Relaxed structures: NbVP

In NbVP, one V atom in 9 was replaced by Mn, Mo or W. All runs used one cell of 27 atoms, in which the atoms and the lattice relaxed.

NbVP (P31m), relaxed in r2SCAN:
{"group": "P31m", "cell": {"a": 6.568, "c": 3.344}, "sites": [["Nb", "3c", 0, 0.5941, 0.0001], ["P", "1a", 0, 0, 0.9999], ["P", "2b", "1/3", "2/3", 0.5001], ["V", "3c", 0, 0.2523, 0.4998]]}

NbVP (P31m), relaxed in PBEsol:
{"group": "P31m", "cell": {"a": 6.533, "c": 3.314}, "sites": [["Nb", "3c", 0, 0.4055, 0.9997], ["P", "1a", 0, 0, 0.0003], ["P", "2b", "1/3", "2/3", 0.4998], ["V", "3c", 0, 0.7475, 0.5004]]}

NbVP (P31m), relaxed in r2SCAN+rVV10:
{"group": "P31m", "cell": {"a": 6.556, "c": 3.336}, "sites": [["Nb", "3c", 0, 0.4058, 0.9999], ["P", "1a", 0, 0, 0.0001], ["P", "2b", "1/3", "2/3", 0.4999], ["V", "3c", 0, 0.7476, 0.5002]]}

NbVP (P31m), relaxed in HSE06:
{"group": "P31m", "cell": {"a": 6.531, "c": 3.319}, "sites": [["Nb", "3c", 0, 0.4051, 0.9999], ["P", "1a", 0, 0, 0], ["P", "2b", "1/3", "2/3", 0.4999], ["V", "3c", 0, 0.7476, 0.5001]]}

NbVP (P31m), relaxed in HSEsol+SOC:
{"group": "P31m", "cell": {"a": 6.494, "c": 3.296}, "sites": [["Nb", "3c", 0, 0.595, 0], ["P", "1a", 0, 0, 0.0001], ["P", "2b", "1/3", "2/3", 0.5], ["V", "3c", 0, 0.2524, 0.4999]]}

Mn substituting for V in NbVP (P31m), 1 in 9, relaxed in r2SCAN:
27
Lattice="6.5341 0 3.3415 -3.2667 5.6794 3.3408 -3.2667 -5.6794 3.3408" pbc="T T T"
V -1.652 0 1.698
Nb -1.312 -2.313 3.345
P 0.001 0 3.348
Nb -1.312 2.313 3.345
Nb 2.636 0 3.352
V -2.435 -4.259 5.001
P 0.039 -3.829 5.005
P -3.259 -1.89 5.013
P 3.279 -1.882 5.017
V 0.82 -1.44 5.022
V -1.661 0 4.982
V 0.82 1.44 5.022
P -3.259 1.89 5.013
P 3.279 1.882 5.017
P 0.039 3.829 5.005
V -2.435 4.259 5.001
Nb 1.965 -3.35 6.686
Nb -1.297 -2.337 6.675
Nb -3.914 0 6.669
P -0.057 0 6.701
Nb 2.625 0 6.691
Nb -1.297 2.337 6.675
Nb 1.965 3.35 6.686
V 0.8 -1.43 8.349
V 0.8 1.43 8.349
Mn -1.652 0 8.353
P -0.049 0 9.996

Mn substituting for V in NbVP (P31m), 1 in 9, relaxed in PBEsol:
27
Lattice="6.4967 0 3.3171 -3.2478 5.6445 3.316 -3.2478 -5.6445 3.316" pbc="T T T"
V -1.641 0 1.694
Nb -1.304 -2.3 3.32
P 0.009 0 3.323
Nb 2.627 0 3.325
P 6.446 0 3.293
Nb -1.304 2.3 3.32
V -1.65 0 4.94
V -2.42 -4.233 4.962
P 0.04 -3.802 4.968
P -3.241 -1.879 4.975
P 3.259 -1.872 4.981
V 0.815 -1.43 4.987
V 0.815 1.43 4.987
P -3.241 1.879 4.975
P 3.259 1.872 4.981
P 0.04 3.802 4.968
V -2.42 4.233 4.962
Nb 1.948 -3.332 6.638
Nb -1.295 -2.32 6.624
Nb -3.886 0 6.621
P -0.056 0 6.65
Nb 2.609 0 6.642
Nb -1.295 2.32 6.624
Nb 1.948 3.332 6.638
V 0.796 -1.42 8.288
Mn -1.639 0 8.288
V 0.796 1.42 8.288

Mn substituting for V in NbVP (P31m), 1 in 9, relaxed in r2SCAN+rVV10:
27
Lattice="6.5221 0 3.3338 -3.2606 5.6681 3.3329 -3.2606 -5.6681 3.3329" pbc="T T T"
V -1.649 0 1.694
Nb -1.309 -2.309 3.337
P 0.001 0 3.341
Nb 2.631 0 3.344
Nb -1.309 2.309 3.337
V -2.431 -4.251 4.989
P 0.039 -3.821 4.994
P -3.253 -1.887 5.001
P 3.274 -1.879 5.005
V 0.819 -1.437 5.011
V -1.658 0 4.971
V 0.819 1.437 5.011
P -3.253 1.887 5.001
P 3.274 1.879 5.005
P 0.039 3.821 4.994
V -2.431 4.251 4.989
Nb 1.961 -3.344 6.67
Nb -1.296 -2.332 6.659
Nb -3.906 0 6.654
P -0.056 0 6.685
Nb 2.62 0 6.675
Nb -1.296 2.332 6.659
Nb 1.961 3.344 6.67
V 0.799 -1.427 8.329
Mn -1.649 0 8.333
V 0.799 1.427 8.329
P -0.049 0 9.972

Mn substituting for V in NbVP (P31m), 1 in 9, relaxed in HSE06:
27
Lattice="6.5085 0 3.3099 -3.2538 5.6518 3.3089 -3.2538 -5.6518 3.3089" pbc="T T T"
Nb -1.304 -2.288 3.313
P -0.01 0 3.318
Nb 2.603 0 3.32
Nb -1.304 2.288 3.313
V -2.427 -4.237 4.958
P 0.034 -3.806 4.959
P -3.244 -1.88 4.965
P 3.268 -1.87 4.969
V 0.822 -1.434 4.97
V -1.658 0 4.95
V 4.86 0 4.975
V 0.822 1.434 4.97
P -3.244 1.88 4.965
P 3.268 1.87 4.969
P 0.034 3.806 4.959
V -2.427 4.237 4.958
Nb 1.97 -3.343 6.621
Nb -1.281 -2.317 6.613
Nb -3.914 0 6.605
P -0.047 0 6.638
Nb 2.609 0 6.626
Nb -1.281 2.317 6.613
Nb 1.97 3.343 6.621
V 0.799 -1.425 8.269
Mn -1.655 0 8.275
V 0.799 1.425 8.269
P -0.046 0 9.898

Mn substituting for V in NbVP (P31m), 1 in 9, relaxed in HSEsol+SOC:
27
Lattice="6.4693 0 3.2881 -3.2343 5.6181 3.2874 -3.2343 -5.6181 3.2874" pbc="T T T"
Nb -1.296 -2.276 3.291
P -0.011 0 3.296
Nb 2.589 0 3.298
Nb -1.296 2.276 3.291
V -2.412 -4.211 4.925
P 0.034 -3.784 4.926
P -3.224 -1.869 4.933
P 3.249 -1.86 4.936
V 0.816 -1.425 4.938
V -1.648 0 4.917
V 4.831 0 4.94
V 0.816 1.425 4.938
P -3.224 1.869 4.933
P 3.249 1.86 4.936
P 0.034 3.784 4.926
V -2.412 4.211 4.925
Nb 1.956 -3.322 6.578
Nb -1.276 -2.303 6.57
Nb -3.887 0 6.563
P -0.05 0 6.596
Nb 2.593 0 6.582
Nb -1.276 2.303 6.57
Nb 1.956 3.322 6.578
V 0.794 -1.417 8.215
Mn -1.645 0 8.225
V 0.794 1.417 8.215
P -0.043 0 9.833

Mo substituting for V in NbVP (P31m), 1 in 9, relaxed in r2SCAN:
27
Lattice="6.6052 0 3.3435 -3.302 5.7035 3.3422 -3.302 -5.7035 3.3422" pbc="T T T"
P 0.031 0 0.017
Nb -1.347 -2.304 3.34
P -0.02 0 3.343
Nb -1.347 2.304 3.34
Nb 2.639 0 3.355
V -2.475 -4.26 5.024
P -0.022 -3.787 5.013
P -3.298 -1.896 5.02
P 3.309 -1.897 5.01
V 0.839 -1.443 5.004
V -1.665 0 5.029
V 4.937 0 4.995
V 0.839 1.443 5.004
P -3.298 1.896 5.02
P 3.309 1.897 5.01
P -0.022 3.787 5.013
V -2.475 4.26 5.024
Nb 1.98 -3.365 6.691
Nb -1.333 -2.325 6.684
Nb -3.952 0 6.674
P 0.041 0 6.666
Nb 2.694 0 6.687
Nb -1.333 2.325 6.684
Nb 1.98 3.365 6.691
V 0.839 -1.445 8.355
Mo -1.669 0 8.362
V 0.839 1.445 8.355

Mo substituting for V in NbVP (P31m), 1 in 9, relaxed in PBEsol:
27
Lattice="6.5694 0 3.3146 -3.2842 5.6708 3.3136 -3.2842 -5.6708 3.3136" pbc="T T T"
P 0.034 0 0.019
Nb -1.341 -2.29 3.311
P -0.021 0 3.315
Nb 2.626 0 3.323
Nb -1.341 2.29 3.311
V -2.461 -4.234 4.983
P -0.021 -3.763 4.968
P -3.282 -1.886 4.976
P 3.291 -1.886 4.967
V 0.834 -1.435 4.96
V -1.656 0 4.988
V 4.91 0 4.951
V 0.834 1.435 4.96
P -3.282 1.886 4.976
P 3.291 1.886 4.967
P -0.021 3.763 4.968
V -2.461 4.234 4.983
Nb 1.966 -3.35 6.632
Nb -1.326 -2.31 6.626
Nb -3.929 0 6.619
P 0.043 0 6.609
Nb 2.678 0 6.628
Nb -1.326 2.31 6.626
Nb 1.966 3.35 6.632
V 0.834 -1.437 8.285
Mo -1.659 0 8.29
V 0.834 1.437 8.285

Mo substituting for V in NbVP (P31m), 1 in 9, relaxed in r2SCAN+rVV10:
27
Lattice="6.593 0 3.3356 -3.2958 5.6924 3.3342 -3.2958 -5.6924 3.3342" pbc="T T T"
P 0.031 0 0.017
Nb -1.344 -2.3 3.332
P -0.021 0 3.335
Nb 2.634 0 3.347
Nb -1.344 2.3 3.332
V -2.47 -4.251 5.012
P -0.022 -3.779 5.001
P -3.292 -1.893 5.008
P 3.303 -1.893 4.998
V 0.837 -1.441 4.992
V -1.662 0 5.017
V 4.927 0 4.983
V 0.837 1.441 4.992
P -3.292 1.893 5.008
P 3.303 1.893 4.998
P -0.022 3.779 5.001
V -2.47 4.251 5.012
Nb 1.977 -3.359 6.674
Nb -1.331 -2.32 6.668
Nb -3.944 0 6.659
P 0.041 0 6.65
Nb 2.689 0 6.67
Nb -1.331 2.32 6.668
Nb 1.977 3.359 6.674
V 0.838 -1.442 8.335
Mo -1.666 0 8.342
V 0.838 1.442 8.335

Mo substituting for V in NbVP (P31m), 1 in 9, relaxed in HSE06:
27
Lattice="6.5641 0 3.3206 -3.2811 5.6734 3.3187 -3.2811 -5.6734 3.3187" pbc="T T T"
P 0.03 0 0.017
Nb -1.336 -2.285 3.316
P -0.019 0 3.319
Nb 2.615 0 3.334
Nb -1.336 2.285 3.316
V -2.46 -4.237 4.987
P -0.021 -3.769 4.978
P -3.278 -1.886 4.986
P 3.289 -1.887 4.975
V 0.834 -1.436 4.97
V -1.654 0 4.991
V 4.905 0 4.962
V 0.834 1.436 4.97
P -3.278 1.886 4.986
P 3.289 1.887 4.975
P -0.021 3.769 4.978
V -2.46 4.237 4.987
Nb 1.975 -3.35 6.644
Nb -1.321 -2.31 6.637
Nb -3.935 0 6.627
P 0.04 0 6.619
Nb 2.673 0 6.639
Nb -1.321 2.31 6.637
Nb 1.975 3.35 6.644
V 0.835 -1.437 8.296
Mo -1.662 0 8.304
V 0.835 1.437 8.296

Mo substituting for V in NbVP (P31m), 1 in 9, relaxed in HSEsol+SOC:
27
Lattice="6.5288 0 3.2975 -3.2635 5.6416 3.2956 -3.2635 -5.6416 3.2956" pbc="T T T"
P 0.033 0 0.019
Nb -1.33 -2.272 3.293
P -0.019 0 3.296
Nb 2.601 0 3.309
Nb -1.33 2.272 3.293
P -0.022 -3.746 4.943
P 3.271 -1.876 4.939
V 0.83 -1.428 4.935
V 4.879 0 4.926
V 0.83 1.428 4.935
P 3.271 1.876 4.939
P -0.022 3.746 4.943
V -2.446 -4.212 4.953
P -3.261 -1.875 4.951
V -1.645 0 4.958
P -3.261 1.875 4.951
V -2.446 4.212 4.953
Nb 1.962 -3.332 6.598
Nb -1.315 -2.294 6.591
Nb -3.912 0 6.582
P 0.043 0 6.572
Nb 2.659 0 6.592
Nb -1.315 2.294 6.591
Nb 1.962 3.332 6.598
V 0.83 -1.429 8.239
Mo -1.651 0 8.247
V 0.83 1.429 8.239

W substituting for V in NbVP (P31m), 1 in 9, relaxed in r2SCAN:
27
Lattice="6.6059 0 3.3434 -3.3024 5.705 3.3422 -3.3024 -5.705 3.3422" pbc="T T T"
P 0.039 0 0.02
Nb -1.346 -2.305 3.34
P -0.022 0 3.343
Nb -1.346 2.305 3.34
Nb 2.642 0 3.354
V -2.476 -4.261 5.024
P -0.024 -3.787 5.012
P -3.3 -1.899 5.018
P 3.307 -1.897 5.012
V 0.837 -1.444 5.002
V -1.665 0 5.038
V 4.937 0 4.989
V 0.837 1.444 5.002
P -3.3 1.899 5.018
P 3.307 1.897 5.012
P -0.024 3.787 5.012
V -2.476 4.261 5.024
Nb 1.973 -3.375 6.689
Nb -1.335 -2.322 6.685
Nb -3.949 0 6.674
P 0.053 0 6.663
Nb 2.697 0 6.687
Nb -1.335 2.322 6.685
Nb 1.973 3.375 6.689
V 0.839 -1.447 8.356
W -1.664 0 8.358
V 0.839 1.447 8.356

W substituting for V in NbVP (P31m), 1 in 9, relaxed in PBEsol:
27
Lattice="6.5716 0 3.3151 -3.2853 5.6727 3.3141 -3.2853 -5.6727 3.3141" pbc="T T T"
P 0.044 0 0.023
Nb -1.341 -2.291 3.311
P -0.024 0 3.315
Nb 2.627 0 3.323
Nb -1.341 2.291 3.311
V 4.911 0 4.945
V -2.463 -4.235 4.985
P -0.025 -3.763 4.97
P -3.284 -1.888 4.975
P 3.29 -1.887 4.969
V 0.834 -1.437 4.959
V -1.656 0 4.998
V 0.834 1.437 4.959
P -3.284 1.888 4.975
P 3.29 1.887 4.969
P -0.025 3.763 4.97
V -2.463 4.235 4.985
Nb 1.961 -3.357 6.632
Nb -1.329 -2.307 6.628
Nb -3.927 0 6.619
P 0.056 0 6.605
Nb 2.683 0 6.629
Nb -1.329 2.307 6.628
Nb 1.961 3.357 6.632
V 0.835 -1.439 8.286
W -1.655 0 8.289
V 0.835 1.439 8.286

W substituting for V in NbVP (P31m), 1 in 9, relaxed in r2SCAN+rVV10:
27
Lattice="6.5936 0 3.3356 -3.2962 5.6939 3.3343 -3.2962 -5.6939 3.3343" pbc="T T T"
P 0.04 0 0.02
Nb -1.344 -2.301 3.332
P -0.022 0 3.335
Nb 2.637 0 3.346
Nb -1.344 2.301 3.332
V -2.471 -4.252 5.013
P -0.024 -3.78 5.001
P -3.294 -1.895 5.007
P 3.301 -1.894 5
V 0.836 -1.442 4.99
V -1.662 0 5.026
V 4.927 0 4.977
V 0.836 1.442 4.99
P -3.294 1.895 5.007
P 3.301 1.894 5
P -0.024 3.78 5.001
V -2.471 4.252 5.013
P 0.053 0 6.647
Nb 1.969 -3.368 6.673
Nb -1.333 -2.317 6.67
Nb -3.941 0 6.658
Nb 2.692 0 6.671
Nb -1.333 2.317 6.67
Nb 1.969 3.368 6.673
V 0.838 -1.444 8.336
W -1.661 0 8.338
V 0.838 1.444 8.336

W substituting for V in NbVP (P31m), 1 in 9, relaxed in HSE06:
27
Lattice="6.567 0 3.3209 -3.2826 5.6757 3.3191 -3.2826 -5.6757 3.3191" pbc="T T T"
P 0.04 0 0.023
Nb -1.337 -2.286 3.317
P -0.02 0 3.32
Nb 2.618 0 3.334
Nb -1.337 2.286 3.317
V -2.461 -4.238 4.989
P -0.024 -3.768 4.978
P -3.281 -1.888 4.985
P 3.288 -1.888 4.977
V 0.833 -1.438 4.969
V -1.656 0 5
V 4.907 0 4.958
V 0.833 1.438 4.969
P -3.281 1.888 4.985
P 3.288 1.888 4.977
P -0.024 3.768 4.978
V -2.461 4.238 4.989
Nb 1.968 -3.358 6.645
Nb -1.323 -2.307 6.638
Nb -3.933 0 6.626
P 0.054 0 6.614
Nb 2.677 0 6.641
Nb -1.323 2.307 6.638
Nb 1.968 3.358 6.645
V 0.835 -1.439 8.298
W -1.656 0 8.301
V 0.835 1.439 8.298

W substituting for V in NbVP (P31m), 1 in 9, relaxed in HSEsol+SOC:
27
Lattice="6.5316 0 3.2976 -3.2649 5.644 3.2959 -3.2649 -5.644 3.2959" pbc="T T T"
P 0.043 0 0.026
Nb -1.33 -2.273 3.293
P -0.02 0 3.297
Nb 2.604 0 3.309
Nb -1.33 2.273 3.293
P -0.025 -3.745 4.943
P -3.264 -1.878 4.95
P 3.27 -1.878 4.942
V 0.829 -1.43 4.933
V 4.881 0 4.922
V 0.829 1.43 4.933
P -3.264 1.878 4.95
P 3.27 1.878 4.942
P -0.025 3.745 4.943
V -2.447 -4.213 4.955
V -1.646 0 4.966
V -2.447 4.213 4.955
Nb 1.956 -3.34 6.598
Nb -1.318 -2.292 6.592
Nb -3.91 0 6.581
P 0.056 0 6.566
Nb 2.663 0 6.594
Nb -1.318 2.292 6.592
Nb 1.956 3.34 6.598
V 0.83 -1.43 8.241
W -1.646 0 8.244
V 0.83 1.43 8.241
